Relaxed structures: Ti3InN

In Ti3InN, every Ti atom was replaced by V, Zr, Sn or Hf. Each began in the structure of Ti3InN, and the atoms and the lattice relaxed within its symmetry.

V3InN (Pm-3m), relaxed in PBEsol (VASP):
{"group": "Pm-3m", "cell": {"a": 3.984}, "sites": [["In", "1a", 0, 0, 0], ["N", "1b", 0.5, 0.5, 0.5], ["V", "3c", 0, 0.5, 0.5]]}

Zr3InN (Pm-3m), relaxed in PBEsol (VASP):
{"group": "Pm-3m", "cell": {"a": 4.469}, "sites": [["In", "1a", 0, 0, 0], ["N", "1b", 0.5, 0.5, 0.5], ["Zr", "3c", 0, 0.5, 0.5]]}

Sn3InN (Pm-3m), unstable to distortion according to a learned potential, relaxed in PBEsol (VASP):
{"group": "Pm-3m", "cell": {"a": 4.777}, "sites": [["In", "1a", 0, 0, 0], ["N", "1b", 0.5, 0.5, 0.5], ["Sn", "3c", 0, 0.5, 0.5]]}

Hf3InN (Pm-3m), unstable to distortion according to a learned potential, relaxed in r2SCAN (VASP):
{"group": "Pm-3m", "cell": {"a": 4.444}, "sites": [["Hf", "3c", 0, 0.5, 0.5], ["In", "1a", 0, 0, 0], ["N", "1b", 0.5, 0.5, 0.5]]}

Hf3InN (Pm-3m), unstable to distortion according to a learned potential, relaxed in PBEsol (VASP):
{"group": "Pm-3m", "cell": {"a": 4.416}, "sites": [["Hf", "3c", 0, 0.5, 0.5], ["In", "1a", 0, 0, 0], ["N", "1b", 0.5, 0.5, 0.5]]}

Hf3InN (Pm-3m), held on the lattice of Ti3InN, relaxed in r2SCAN (VASP):
{"group": "Pm-3m", "cell": {"a": 4.188}, "sites": [["Hf", "3c", 0, 0.5, 0.5], ["In", "1a", 0, 0, 0], ["N", "1b", 0.5, 0.5, 0.5]]}

Hf3InN (Pm-3m), held on the lattice of Ti3InN, relaxed in PBEsol (VASP):
{"group": "Pm-3m", "cell": {"a": 4.151}, "sites": [["Hf", "3c", 0, 0.5, 0.5], ["In", "1a", 0, 0, 0], ["N", "1b", 0.5, 0.5, 0.5]]}
